Relaxed structures: RbAuCl4

In RbAuCl4, every Rb atom was replaced by Na or K. Each began in the structure of RbAuCl4, and the atoms and the lattice relaxed within its symmetry.

NaAuCl4 (C2/c), relaxed in PBEsol (VASP):
{"group": "C2/c", "cell": {"a": 12.712, "b": 4.236, "c": 12.946, "beta": 117.72}, "sites": [["Au", "4c", 0.25, 0.25, 0], ["Cl", "8f", 0.0467, 0.2277, 0.9108], ["Cl", "8f", 0.2428, 0.4391, 0.3516], ["Na", "4e", 0, 0.2735, 0.25]]}

KAuCl4 (C2/c), relaxed in PBEsol (VASP):
{"group": "C2/c", "cell": {"a": 12.128, "b": 5.674, "c": 9.752, "beta": 101.75}, "sites": [["Au", "4c", 0.25, 0.25, 0], ["Cl", "8f", 0.0585, 0.254, 0.9314], ["Cl", "8f", 0.2367, 0.0504, 0.6531], ["K", "4e", 0, 0.2393, 0.25]]}

KAuCl4 (C2/c), held on the lattice of RbAuCl4, relaxed in r2SCAN (VASP):
{"group": "C2/c", "cell": {"a": 12.392, "b": 5.874, "c": 9.945, "beta": 101.21}, "sites": [["Au", "4c", 0.25, 0.25, 0], ["Cl", "8f", 0.0617, 0.2527, 0.9325], ["Cl", "8f", 0.2366, 0.0417, 0.6511], ["K", "4e", 0, 0.2395, 0.25]]}

KAuCl4 (C2/c), held on the lattice of RbAuCl4, relaxed in PBEsol (VASP):
{"group": "C2/c", "cell": {"a": 12.269, "b": 5.849, "c": 9.908, "beta": 101.34}, "sites": [["Au", "4c", 0.25, 0.25, 0], ["Cl", "8f", 0.0608, 0.2525, 0.9327], ["Cl", "8f", 0.2368, 0.0369, 0.6536], ["K", "4e", 0, 0.2395, 0.25]]}
